Relaxed structures: Li8PbO6

One point defect at a time was put into Li8PbO6: Li vacancy (3-fold site); Li interstitial. The perfect cell has 30 atoms. Its lattice was held, and the atoms relaxed.

Li8PbO6 (R-3), relaxed in vdW-DF-cx (SIESTA):
{"group": "R-3", "cell": {"a": 5.632, "c": 15.911}, "sites": [["Li", "6c", 0, 0, 0.344], ["Li", "18f", 0.0166, 0.7013, 0.2128], ["O", "18f", 0.0077, 0.6549, 0.7503], ["Pb", "3a", 0, 0, 0]]}

A neutral Li vacancy (3-fold site) in Li8PbO6 (R-3), 30-atom cell, spin-polarized, relaxed in PBEsol (VASP):
{"group": "R3", "cell": {"a": 5.535, "c": 31.289}, "sites": [["Li", "3a", 0, 0, 0.1764], ["Li", "3a", 0, 0, 0.3291], ["Li", "3a", 0, 0, 0.8218], ["Li", "9b", 0.021, 0.3076, 0.8941], ["Li", "9b", 0.0382, 0.667, 0.7723], ["Li", "9b", 0.0468, 0.3492, 0.3912], ["Li", "9b", 0.0535, 0.6872, 0.2748], ["O", "9b", 0.0091, 0.3758, 0.6232], ["O", "9b", 0.0188, 0.6463, 0.7101], ["O", "9b", 0.0235, 0.3334, 0.4581], ["O", "9b", 0.0296, 0.6867, 0.2091], ["Pb", "3a", 0, 0, 0.5001], ["Pb", "3a", 0, 0, 0.9997]]}

A neutral Li vacancy (3-fold site) in Li8PbO6 (R-3), 30-atom cell, spin-polarized, relaxed in vdW-DF-cx (SIESTA):
{"group": "R3", "cell": {"a": 5.632, "c": 31.823}, "sites": [["Li", "3a", 0, 0, 0.174], ["Li", "3a", 0, 0, 0.33], ["Li", "3a", 0, 0, 0.8243], ["Li", "9b", 0.0005, 0.7026, 0.1058], ["Li", "9b", 0.0215, 0.3103, 0.8938], ["Li", "9b", 0.0463, 0.3509, 0.3907], ["Li", "9b", 0.053, 0.6855, 0.2752], ["O", "9b", 0.0076, 0.3748, 0.6231], ["O", "9b", 0.0169, 0.6454, 0.7101], ["O", "9b", 0.0219, 0.3346, 0.4583], ["O", "9b", 0.0274, 0.6845, 0.2089], ["Pb", "3a", 0, 0, 0.5001], ["Pb", "3a", 0, 0, 0.9995]]}
